Relaxed structures: RbMoRuAs2

Films of RbMoRuAs2 with (100) faces were cut to different thicknesses. Each has the bulk's composition, and bare surfaces. The in-plane lattice was held at the bulk's, and all atoms relaxed.

RbMoRuAs2 (I-4m2), relaxed in PBE (Quantum ESPRESSO):
{"group": "I-4m2", "cell": {"a": 3.892, "c": 15.5}, "sites": [["As", "4e", 0, 0, 0.3555], ["Mo", "2c", 0, 0.5, 0.25], ["Rb", "2a", 0, 0, 0], ["Ru", "2d", 0, 0.5, 0.75]]}

The (100) surface of RbMoRuAs2 (I-4m2), 3.9 Å film, relaxed in PBE (Quantum ESPRESSO):
10
Lattice="3.8918 0 0 0 15.4999 0 0 0 14.9471" pbc="T T F"
As 1.946 2.743 5.513
As 1.946 12.693 6.25
Mo 0 4.126 6.4
Rb 0 0.129 6.961
Ru 0 11.309 7.09
Ru 1.946 3.559 7.858
Rb 1.946 7.879 7.986
Mo 1.946 11.876 8.547
As 0 4.943 8.697
As 0 10.493 9.434

The (100) surface of RbMoRuAs2 (I-4m2), 5.8 Å film, relaxed in PBE (Quantum ESPRESSO):
15
Lattice="3.8918 0 0 0 15.4999 0 0 0 16.8942" pbc="T T F"
Rb 1.946 7.86 6.154
As 1.946 12.848 6.367
As 1.946 2.483 6.635
Ru 0 11.407 6.612
Mo 0 4.031 6.777
Ru 1.946 4.305 8.447
As 0 5.947 8.447
As 0 9.738 8.447
Mo 1.946 11.426 8.447
Rb 0 15.325 8.447
Mo 0 4.031 10.117
As 1.946 2.483 10.259
Ru 0 11.407 10.282
As 1.946 12.848 10.527
Rb 1.946 7.86 10.741

The (100) surface of RbMoRuAs2 (I-4m2), 7.8 Å film, relaxed in PBE (Quantum ESPRESSO):
20
Lattice="3.8918 0 0 0 15.4999 0 0 0 18.8413" pbc="T T F"
As 1.946 2.618 6.27
As 1.946 12.535 6.336
Rb 1.946 7.976 6.546
Mo 0 4.124 6.706
Ru 0 11.171 6.866
Rb 0 15.332 7.604
Ru 1.946 4.198 8.291
As 0 5.826 8.624
Mo 1.946 11.557 8.64
As 0 9.912 9.027
As 1.946 2.162 9.814
Mo 0 3.807 10.202
As 1.946 13.576 10.217
Ru 0 11.948 10.55
Rb 1.946 7.582 11.237
Ru 1.946 3.421 11.976
Mo 1.946 11.874 12.135
Rb 0 0.226 12.295
As 0 4.785 12.506
As 0 10.368 12.571
